Relaxed structures: SnSiGe2

One point defect at a time was put into SnSiGe2: Ge-on-Si antisite (next to 1 Ge and 3 Si); Si-on-Ge antisite (site 4 of 4). The perfect cell has 32 atoms. Its lattice was held, and the atoms relaxed.

SnSiGe2 (P3m1), relaxed in r2SCAN (our DFT code):
{"group": "P3m1", "cell": {"a": 4.091, "c": 13.711}, "sites": [["Ge", "1a", 0, 0, 0.4008], ["Ge", "1a", 0, 0, 0.5802], ["Ge", "1b", "1/3", "2/3", 0.6375], ["Ge", "1c", "2/3", "1/3", 0.3428], ["Si", "1a", 0, 0, 0.1158], ["Si", "1c", "2/3", "1/3", 0.1653], ["Sn", "1a", 0, 0, 0.9274], ["Sn", "1b", "1/3", "2/3", 0.8302]]}

SnSiGe2 (P3m1), relaxed in LDA (CP2K):
{"group": "P3m1", "cell": {"a": 4.031, "c": 13.461}, "sites": [["Ge", "1a", 0, 0, 0.4192], ["Ge", "1a", 0, 0, 0.5991], ["Ge", "1b", "1/3", "2/3", 0.3616], ["Ge", "1c", "2/3", "1/3", 0.6569], ["Si", "1a", 0, 0, 0.885], ["Si", "1c", "2/3", "1/3", 0.8354], ["Sn", "1a", 0, 0, 0.0742], ["Sn", "1b", "1/3", "2/3", 0.1685]]}

A neutral Ge-on-Si antisite (next to 1 Ge and 3 Si) in SnSiGe2 (P3m1), 32-atom cell, relaxed in r2SCAN (our DFT code):
{"group": "P3m1", "cell": {"a": 8.182, "c": 13.711}, "sites": [["Ge", "1a", 0, 0, 0.6544], ["Ge", "1a", 0, 0, 0.8353], ["Ge", "1b", "1/3", "2/3", 0.3627], ["Ge", "1c", "2/3", "1/3", 0.4201], ["Ge", "1c", "2/3", "1/3", 0.5996], ["Ge", "3d", 0.0006, 0.5003, 0.6572], ["Ge", "3d", 0.1668, 0.3335, 0.4193], ["Ge", "3d", 0.1669, 0.3338, 0.5984], ["Ge", "3d", 0.3336, 0.1668, 0.3624], ["Si", "1c", "2/3", "1/3", 0.8837], ["Si", "3d", 0.0014, 0.5007, 0.8347], ["Si", "3d", 0.1693, 0.3387, 0.8854], ["Sn", "1b", "1/3", "2/3", 0.171], ["Sn", "1c", "2/3", "1/3", 0.0721], ["Sn", "3d", 0.1672, 0.3344, 0.0733], ["Sn", "3d", 0.3339, 0.167, 0.1697]]}

A neutral Ge-on-Si antisite (next to 1 Ge and 3 Si) in SnSiGe2 (P3m1), 32-atom cell, relaxed in PBEsol (our DFT code):
{"group": "P3m1", "cell": {"a": 8.142, "c": 13.717}, "sites": [["Ge", "1a", 0, 0, 0.6548], ["Ge", "1a", 0, 0, 0.8355], ["Ge", "1b", "1/3", "2/3", 0.3634], ["Ge", "1c", "2/3", "1/3", 0.4207], ["Ge", "1c", "2/3", "1/3", 0.6001], ["Ge", "3d", 0.0006, 0.5003, 0.6576], ["Ge", "3d", 0.1667, 0.3333, 0.4199], ["Ge", "3d", 0.1669, 0.3338, 0.599], ["Ge", "3d", 0.3336, 0.1668, 0.3626], ["Si", "1c", "2/3", "1/3", 0.8826], ["Si", "3d", 0.0011, 0.5006, 0.8348], ["Si", "3d", 0.1695, 0.3389, 0.8842], ["Sn", "1b", "1/3", "2/3", 0.1721], ["Sn", "1c", "2/3", "1/3", 0.0705], ["Sn", "3d", 0.1675, 0.3349, 0.0717], ["Sn", "3d", 0.3338, 0.1669, 0.1703]]}

A neutral Ge-on-Si antisite (next to 1 Ge and 3 Si) in SnSiGe2 (P3m1), 32-atom cell, relaxed in LDA (CP2K):
{"group": "P3m1", "cell": {"a": 8.062, "c": 13.461}, "sites": [["Ge", "1a", 0, 0, 0.4193], ["Ge", "1a", 0, 0, 0.5993], ["Ge", "1b", "1/3", "2/3", 0.6544], ["Ge", "1b", "1/3", "2/3", 0.8359], ["Ge", "1c", "2/3", "1/3", 0.362], ["Ge", "3d", 0.1666, 0.3332, 0.3615], ["Ge", "3d", 0.3338, 0.1669, 0.6568], ["Ge", "3d", 0.5, 0.0001, 0.4188], ["Ge", "3d", 0.5002, 0.0003, 0.5985], ["Si", "1a", 0, 0, 0.8848], ["Si", "3d", 0.3342, 0.1671, 0.8354], ["Si", "3d", 0.5024, 0.0049, 0.8861], ["Sn", "1a", 0, 0, 0.0739], ["Sn", "1c", "2/3", "1/3", 0.1699], ["Sn", "3d", 0.1666, 0.3331, 0.1683], ["Sn", "3d", 0.5006, 0.0013, 0.0748]]}

A neutral Si-on-Ge antisite (site 4 of 4) in SnSiGe2 (P3m1), 32-atom cell, relaxed in r2SCAN (our DFT code):
{"group": "P3m1", "cell": {"a": 8.182, "c": 13.711}, "sites": [["Ge", "1b", "1/3", "2/3", 0.3635], ["Ge", "1c", "2/3", "1/3", 0.4198], ["Ge", "1c", "2/3", "1/3", 0.5992], ["Ge", "3d", 0.1643, 0.3287, 0.6003], ["Ge", "3d", 0.1663, 0.3325, 0.4205], ["Ge", "3d", 0.3332, 0.1666, 0.3624], ["Ge", "3d", 0.5002, 0.0004, 0.6571], ["Si", "1a", 0, 0, 0.6573], ["Si", "1a", 0, 0, 0.8317], ["Si", "1c", "2/3", "1/3", 0.8843], ["Si", "3d", 0.1665, 0.3329, 0.8835], ["Si", "3d", 0.5002, 0.0004, 0.8346], ["Sn", "1b", "1/3", "2/3", 0.1701], ["Sn", "1c", "2/3", "1/3", 0.0728], ["Sn", "3d", 0.1666, 0.3333, 0.0723], ["Sn", "3d", 0.3331, 0.1665, 0.1697]]}

A neutral Si-on-Ge antisite (site 4 of 4) in SnSiGe2 (P3m1), 32-atom cell, relaxed in PBEsol (our DFT code):
{"group": "P3m1", "cell": {"a": 8.142, "c": 13.717}, "sites": [["Ge", "1b", "1/3", "2/3", 0.3643], ["Ge", "1c", "2/3", "1/3", 0.4204], ["Ge", "1c", "2/3", "1/3", 0.5999], ["Ge", "3d", 0.1642, 0.3285, 0.6011], ["Ge", "3d", 0.1662, 0.3324, 0.4214], ["Ge", "3d", 0.3331, 0.1666, 0.3629], ["Ge", "3d", 0.5001, 0.0003, 0.6576], ["Si", "1a", 0, 0, 0.6579], ["Si", "1a", 0, 0, 0.8317], ["Si", "1c", "2/3", "1/3", 0.8829], ["Si", "3d", 0.1665, 0.3329, 0.8819], ["Si", "3d", 0.5002, 0.0004, 0.8347], ["Sn", "1b", "1/3", "2/3", 0.1711], ["Sn", "1c", "2/3", "1/3", 0.071], ["Sn", "3d", 0.1668, 0.3336, 0.0702], ["Sn", "3d", 0.3327, 0.1663, 0.1705]]}

A neutral Si-on-Ge antisite (site 4 of 4) in SnSiGe2 (P3m1), 32-atom cell, relaxed in LDA (CP2K):
{"group": "P3m1", "cell": {"a": 8.062, "c": 13.461}, "sites": [["Ge", "1b", "1/3", "2/3", 0.3628], ["Ge", "1c", "2/3", "1/3", 0.4191], ["Ge", "1c", "2/3", "1/3", 0.5991], ["Ge", "3d", 0.1646, 0.3291, 0.6001], ["Ge", "3d", 0.1663, 0.3325, 0.4198], ["Ge", "3d", 0.3332, 0.1666, 0.3615], ["Ge", "3d", 0.5002, 0.0003, 0.6568], ["Si", "1a", 0, 0, 0.657], ["Si", "1a", 0, 0, 0.8327], ["Si", "1c", "2/3", "1/3", 0.8852], ["Si", "3d", 0.1665, 0.333, 0.8844], ["Si", "3d", 0.5001, 0.0003, 0.8353], ["Sn", "1b", "1/3", "2/3", 0.1689], ["Sn", "1c", "2/3", "1/3", 0.0744], ["Sn", "3d", 0.1668, 0.3335, 0.0739], ["Sn", "3d", 0.3329, 0.1665, 0.1684]]}
